Relaxed structures: AlGaO3

Biaxial strain was applied to AlGaO3 in the (001) plane. Positive strain is tensile. Indices refer to the conventional cell of the ordered crystal (C2/c). The atoms and the rest of the lattice relaxed, so that the only stress is the imposed one.

AlGaO3 (C2/c), relaxed in r2SCAN (VASP):
{"group": "C2/c", "cell": {"a": 9.349, "b": 8.478, "c": 5.006, "beta": 98.25}, "sites": [["Al", "4e", 0, 0.0897, 0.25], ["Al", "4e", 0, 0.2649, 0.75], ["Ga", "8f", 0.1914, 0.4016, 0.2963], ["O", "8f", 0.1058, 0.2401, 0.0952], ["O", "8f", 0.1062, 0.0845, 0.615], ["O", "8f", 0.1298, 0.4086, 0.6326]]}

AlGaO3 (C2/c), -1.6% biaxial strain in the (001) plane, relaxed in r2SCAN (VASP):
{"group": "C2/c", "cell": {"a": 9.199, "b": 8.343, "c": 5.056, "beta": 97.25}, "sites": [["Al", "4e", 0, 0.0894, 0.75], ["Al", "4e", 0, 0.2638, 0.25], ["Ga", "8f", 0.1909, 0.4015, 0.7945], ["O", "8f", 0.1063, 0.0843, 0.113], ["O", "8f", 0.1067, 0.2397, 0.5918], ["O", "8f", 0.1299, 0.4081, 0.1296]]}

AlGaO3 (C2/c), -1.6% biaxial strain in the (001) plane, relaxed in PBEsol (VASP):
{"group": "C2/c", "cell": {"a": 9.196, "b": 8.354, "c": 5.068, "beta": 97.34}, "sites": [["Al", "4e", 0, 0.0896, 0.75], ["Al", "4e", 0, 0.2643, 0.25], ["Ga", "8f", 0.1906, 0.4014, 0.7944], ["O", "8f", 0.1065, 0.0847, 0.1131], ["O", "8f", 0.1074, 0.2398, 0.5916], ["O", "8f", 0.1302, 0.4085, 0.1289]]}

AlGaO3 (C2/c), -0.8% biaxial strain in the (001) plane, relaxed in r2SCAN (VASP):
{"group": "C2/c", "cell": {"a": 9.273, "b": 8.411, "c": 5.031, "beta": 97.77}, "sites": [["Al", "4e", 0, 0.0896, 0.75], ["Al", "4e", 0, 0.2643, 0.25], ["Ga", "8f", 0.1911, 0.4017, 0.7956], ["O", "8f", 0.1063, 0.0844, 0.114], ["O", "8f", 0.1063, 0.2399, 0.5937], ["O", "8f", 0.1298, 0.4083, 0.1312]]}

AlGaO3 (C2/c), -0.8% biaxial strain in the (001) plane, relaxed in PBEsol (VASP):
{"group": "C2/c", "cell": {"a": 9.271, "b": 8.422, "c": 5.042, "beta": 97.83}, "sites": [["Al", "4e", 0, 0.0897, 0.25], ["Al", "4e", 0, 0.2649, 0.75], ["Ga", "8f", 0.1909, 0.4015, 0.2952], ["O", "8f", 0.1064, 0.0847, 0.6143], ["O", "8f", 0.107, 0.2399, 0.0934], ["O", "8f", 0.1302, 0.4088, 0.6303]]}

AlGaO3 (C2/c), +0.8% biaxial strain in the (001) plane, relaxed in r2SCAN (VASP):
{"group": "C2/c", "cell": {"a": 9.423, "b": 8.546, "c": 4.982, "beta": 98.75}, "sites": [["Al", "4e", 0, 0.0898, 0.25], ["Al", "4e", 0, 0.2656, 0.75], ["Ga", "8f", 0.1916, 0.4016, 0.2972], ["O", "8f", 0.1053, 0.2403, 0.0969], ["O", "8f", 0.1063, 0.0846, 0.616], ["O", "8f", 0.1299, 0.409, 0.6341]]}

AlGaO3 (C2/c), +0.8% biaxial strain in the (001) plane, relaxed in PBEsol (VASP):
{"group": "C2/c", "cell": {"a": 9.42, "b": 8.558, "c": 4.993, "beta": 98.85}, "sites": [["Al", "4e", 0, 0.09, 0.75], ["Al", "4e", 0, 0.2661, 0.25], ["Ga", "8f", 0.1914, 0.4017, 0.7974], ["O", "8f", 0.106, 0.2404, 0.5971], ["O", "8f", 0.1064, 0.0849, 0.1165], ["O", "8f", 0.1302, 0.4094, 0.1336]]}

AlGaO3 (C2/c), +1.6% biaxial strain in the (001) plane, relaxed in r2SCAN (VASP):
{"group": "C2/c", "cell": {"a": 9.498, "b": 8.614, "c": 4.958, "beta": 99.28}, "sites": [["Al", "4e", 0, 0.0901, 0.25], ["Al", "4e", 0, 0.2664, 0.75], ["Ga", "8f", 0.192, 0.4018, 0.2983], ["O", "8f", 0.1049, 0.2407, 0.0988], ["O", "8f", 0.1062, 0.0846, 0.617], ["O", "8f", 0.13, 0.4093, 0.6357]]}

AlGaO3 (C2/c), +1.6% biaxial strain in the (001) plane, relaxed in PBEsol (VASP):
{"group": "C2/c", "cell": {"a": 9.495, "b": 8.626, "c": 4.969, "beta": 99.39}, "sites": [["Al", "4e", 0, 0.0903, 0.75], ["Al", "4e", 0, 0.2668, 0.25], ["Ga", "8f", 0.1917, 0.4019, 0.7987], ["O", "8f", 0.1056, 0.2408, 0.5991], ["O", "8f", 0.1064, 0.0849, 0.1176], ["O", "8f", 0.1303, 0.4097, 0.1354]]}

AlGaO3 (C2/c), +1.6% biaxial strain in the (001) plane, other dimensions held, relaxed in r2SCAN (VASP):
{"group": "C2/c", "cell": {"a": 9.498, "b": 8.614, "c": 5.008, "beta": 98.39}, "sites": [["Al", "4e", 0, 0.0904, 0.75], ["Al", "4e", 0, 0.2665, 0.25], ["Ga", "8f", 0.192, 0.4017, 0.7967], ["O", "8f", 0.1043, 0.2417, 0.5965], ["O", "8f", 0.1061, 0.0847, 0.1155], ["O", "8f", 0.1305, 0.4095, 0.1338]]}

AlGaO3 (C2/c), +1.6% biaxial strain in the (001) plane, other dimensions held, relaxed in PBEsol (VASP):
{"group": "C2/c", "cell": {"a": 9.495, "b": 8.626, "c": 5.019, "beta": 98.47}, "sites": [["Al", "4e", 0, 0.0905, 0.25], ["Al", "4e", 0, 0.2668, 0.75], ["Ga", "8f", 0.1917, 0.4018, 0.2968], ["O", "8f", 0.1049, 0.2418, 0.0966], ["O", "8f", 0.1063, 0.085, 0.6161], ["O", "8f", 0.1308, 0.4099, 0.6333]]}
